Relaxed structures: TiO2

In TiO2, every Ti atom was replaced by C, Ge or Sn. Each began in the structure of TiO2, and the atoms and the lattice relaxed within its symmetry.

GeO2 (Fd-3m), held on the lattice of TiO2, relaxed in LDA (VASP):
{"group": "Fd-3m", "origin": 2, "cell": {"a": 8.292}, "sites": [["Ge", "8b", 0.125, 0.125, 0.625], ["O", "16d", 0, 0, 0.5]]}
